Relaxed structures: Pt4CoNiCu8

In Pt4CoNiCu8, every Ni atom was replaced by Ru or Rh. Each began in the structure of Pt4CoNiCu8, and the atoms and the lattice relaxed within its symmetry.

Pt4CoNiCu8 (P2/m), spin-polarized, relaxed in PBEsol (VASP):
{"group": "P2/m", "cell": {"a": 4.568, "b": 2.64, "c": 14.654, "beta": 96.06}, "sites": [["Co", "1f", 0, 0.5, 0.5], ["Cu", "2m", 0.2123, 0, 0.6342], ["Cu", "2m", 0.3558, 0, 0.0675], ["Cu", "2n", 0.1443, 0.5, 0.9324], ["Cu", "2n", 0.2879, 0.5, 0.3661], ["Ni", "1g", 0.5, 0, 0.5], ["Pt", "2m", 0.0715, 0, 0.2165], ["Pt", "2n", 0.4286, 0.5, 0.7834]]}
